Relaxed structures: Au2ClBr

One point defect at a time was put into strained Au2ClBr: Cl vacancy; Au-on-Cl antisite; Cl-on-Br antisite. The perfect cell has 32 atoms. Its lattice was held, and the atoms relaxed.

Au2ClBr (I41md), under -2.4% of biaxial strain in the (001) plane, relaxed in PBE (Quantum ESPRESSO):
{"group": "I4_1md", "cell": {"a": 7.144, "c": 9.218}, "sites": [["Au", "8b", 0, 0.2554, 0.1229], ["Br", "4a", 0, 0, 0.2982], ["Cl", "4a", 0, 0, 0.706]]}

A neutral Cl vacancy in Au2ClBr (I41md), under -2.4% of biaxial strain in the (001) plane, 32-atom cell, spin-polarized, relaxed in PBE (Quantum ESPRESSO):
{"group": "Fmm2", "cell": {"a": 14.288, "b": 14.288, "c": 18.436}, "sites": [["Au", "8c", 0, 0.0911, 0.5249], ["Au", "8c", 0, 0.1288, 0.0935], ["Au", "8d", 0.1272, 0, 0.9136], ["Au", "8d", 0.1327, 0, 0.4293], ["Au", "16e", 0.1241, 0.2432, 0.2022], ["Au", "16e", 0.2483, 0.1271, 0.8125], ["Br", "4a", 0, 0, 0.343], ["Br", "4a", 0, 0, 0.8257], ["Br", "8b", 0.25, 0.25, 0.1122], ["Br", "8c", 0, 0.237, 0.9922], ["Br", "8d", 0.2431, 0, 0.7227], ["Cl", "4a", 0, 0, 0.1707], ["Cl", "8b", 0.25, 0.25, 0.3969], ["Cl", "8c", 0, 0.2459, 0.2846], ["Cl", "8d", 0.2364, 0, 0.0076]]}

A neutral Au-on-Cl antisite in Au2ClBr (I41md), under -2.4% of biaxial strain in the (001) plane, 32-atom cell, relaxed in PBE (Quantum ESPRESSO):
32
Lattice="7.1441 7.1441 0 7.1441 -7.1441 0 7.1441 0 -9.2178" pbc="T T T"
Br 17.224 0.005 -9.215
Br 10.518 0.005 -8.44
Au 14.207 -1.874 -8.024
Au 14.207 1.884 -8.024
Au 14.422 -5.334 -7.581
Au 14.422 5.344 -7.581
Cl 10.887 -3.625 -7.318
Cl 10.887 3.635 -7.318
Br 14.206 0.005 -6.463
Br 7.4 0.005 -5.882
Au 12.665 -3.568 -5.776
Au 12.665 3.578 -5.776
Au 9.176 -3.599 -5.724
Au 9.176 3.609 -5.724
Cl 17.914 0.005 -5.599
Cl 10.882 0.005 -4.956
Br 7.336 -3.633 -4.109
Br 7.336 3.643 -4.109
Au 10.993 -5.485 -3.943
Au 10.993 5.495 -3.943
Au 10.936 -1.881 -3.58
Au 10.936 1.891 -3.58
Au 6.254 0.005 -3.343
Cl 14.164 0.005 -2.413
Br 10.938 -3.842 -2.111
Br 10.938 3.852 -2.111
Au 12.04 0.005 -1.434
Au 7.852 0.005 -1.189
Au 5.191 0.005 -0.936
Au 1.414 0.005 -0.66
Cl 7.151 -3.794 -0.137
Cl 7.151 3.804 -0.137

A neutral Cl-on-Br antisite in Au2ClBr (I41md), under -2.4% of biaxial strain in the (001) plane, 32-atom cell, relaxed in PBE (Quantum ESPRESSO):
{"group": "Fmm2", "cell": {"a": 14.288, "b": 14.288, "c": 18.436}, "sites": [["Au", "8c", 0, 0.1223, 0.5657], ["Au", "8c", 0, 0.1227, 0.0632], ["Au", "8d", 0.1234, 0, 0.9378], ["Au", "8d", 0.1295, 0, 0.4355], ["Au", "16e", 0.1224, 0.2478, 0.6895], ["Au", "16e", 0.2499, 0.1278, 0.313], ["Br", "4a", 0, 0, 0.3496], ["Br", "8b", 0.25, 0.25, 0.1017], ["Br", "8c", 0, 0.2484, 0.4767], ["Br", "8d", 0.2499, 0, 0.7254], ["Cl", "4a", 0, 0, 0.1463], ["Cl", "4a", 0, 0, 0.649], ["Cl", "4a", 0, 0, 0.8561], ["Cl", "8b", 0.25, 0.25, 0.3967], ["Cl", "8c", 0, 0.2458, 0.773], ["Cl", "8d", 0.2477, 0, 0.0187]]}
